Mn5Te4 (I4/m)

Mn5Te4 was modelled from Ti5Te4 (I4/m) by replacing Ti by Mn.

PBEsol: plane-wave DFT (VASP), gave the structure
MACE-MPA-0: machine-learned potential, relaxed for itself
r2SCAN: meta-GGA DFT (VASP), at the PBEsol geometry

Computing times, on virtual CPUs of a shared Intel Xeon server
Method | k-points | One run
PBEsol (VASP) | 9×9×9 | not given
r2SCAN (VASP) | 9×9×9 | not given
MACE-MPA-0 | n/a | under 1 s on 1 CPU
PBEsol+DMFT (w2dynamics) | 10×10×10 | 9.6 min on 16 CPUs
One run is the wall time to compute the 9-atom cell from scratch, at fixed geometry with those k-points, plus any analysis of its bands, orbitals and charges, which differs between methods. DMFT's k-points and times are for primitive cells, which can have fewer atoms, and one run covers its bands and all the iterations of its loop.

The formation energy's elemental references include antiferromagnetic fcc Mn. The density of states is a broadened average over interpolated bands, and can be 20% or more from the value at the Fermi level itself. Bulk Mn5Te4 was computed with parallel spins. At its relaxed geometry under PBEsol, one antiparallel start ends within 15 meV per magnetic atom, so the true order is left open.

The crystal is tetragonal (I4/m). Its primitive cell in extended XYZ format, in Å:
9
Lattice="0 0 -3.8787 4.6162 -4.6162 -1.9394 -4.6162 -4.6162 1.9394" pbc="T T T"
Mn 0 0 0
Mn -0.811 -1.496 -1.939
Mn 0.811 -7.737 -1.939
Mn 3.12 -3.805 -3.879
Mn -3.12 -5.427 0
Te -2.098 -3.905 -1.939
Te 2.098 -5.328 -1.939
Te 0.712 -2.518 -3.879
Te -0.712 -6.715 0

Property | Method and value
Formation energy (eV/atom) | PBEsol gives −0.051, MACE-MPA-0 gives −0.117
Spin moment per atom (μB) | PBEsol gives 1.00, r2SCAN gives 1.75
Volume per atom (Å³) | PBEsol gives 18.37, MACE-MPA-0 gives 20.15
Bulk modulus (GPa) | MACE-MPA-0 gives 31
Density of states at E_F (states/eV per atom) | PBEsol gives 0.66, r2SCAN gives 0.68

It has no band gap in PBEsol, and the states at the Fermi level are mainly Mn d. Dynamical mean-field theory (PBEsol+DMFT in w2dynamics; U = 6 eV and J = 0.76 eV on Mn d; a static U of 2 eV on Te p) describes the paramagnet at 600 K. Such results depend on U and J, and some true Mott insulators stay metals. The paramagnet is a bad metal, in which d electrons of Mn scatter too strongly to form quasiparticles, so it has no mass enhancement. It has unscreened d moments of up to 2.3 μB.

At 0 K, MACE-MPA-0 finds no imaginary vibration in a supercell of 18 atoms.